Computed properties of Ag4In3 (I4/mmm)

The starting structure is a calculated one from the Alexandria database (agm003258798).

How was it computed?
We optimised the atoms and lattice with plane-wave r2SCAN in VASP, keeping the symmetry. For comparison we relaxed it with PBEsol (VASP) and the machine-learned potential MACE-MPA-0.

Computing times, on virtual CPUs of a shared Intel Xeon server
Method | k-points | One run
r2SCAN (VASP) | 11×11×11 | 3.3 min on 4 CPUs
PBEsol (VASP) | 11×11×11 | 4.3 min on 1 CPU
MACE-MPA-0 | n/a | under 1 s on 1 CPU
One run is the wall time to compute the 7-atom cell from scratch, at fixed geometry with those k-points, plus any analysis of its bands, orbitals and charges, which differs between methods.

A machine-learned potential finds that this structure, once disturbed, distorts and gains at least 6 meV per atom. The density of states is a broadened average over interpolated bands, and can be 20% or more from the value at the Fermi level itself. The k-mesh alone can make changes of about 3% in the density of states, so its trend here is hardly resolved.

What does the calculation predict?
Property | r2SCAN | PBEsol | MACE-MPA-0
Formation energy (eV/atom) | −0.016 | −0.026 | −0.019
Volume per atom (Å³) | 20.11 | 19.40 | 20.70
Density of states at E_F (states/eV per atom) | 0.26 | 0.27 | n/a

It has no band gap in r2SCAN. With 14×14×14 k-points in place of 11×11×11, r2SCAN gives a density of states at E_F of 0.30 states/eV per atom.

What is known of its stability?
At 0 K, MACE-MPA-0 finds almost no stiffness against one strain.

Where are the atoms?
The crystal is tetragonal (I4/mmm). Its primitive cell in JSON:
{"lattice_angstrom": [[0.0, -3.685, 0.0], [-3.685, 0.0, 0.0], [1.8425, -1.8425, -10.3673]], "species": ["Ag", "Ag", "Ag", "Ag", "In", "In", "In"], "fractional": [[0.1399, 0.8601, 0.7202], [0.8601, 0.1399, 0.2798], [0.4289, 0.5711, 0.1422], [0.5711, 0.4289, 0.8578], [0.0, 0.0, 0.0], [0.2917, 0.7083, 0.4165], [0.7083, 0.2917, 0.5835]]}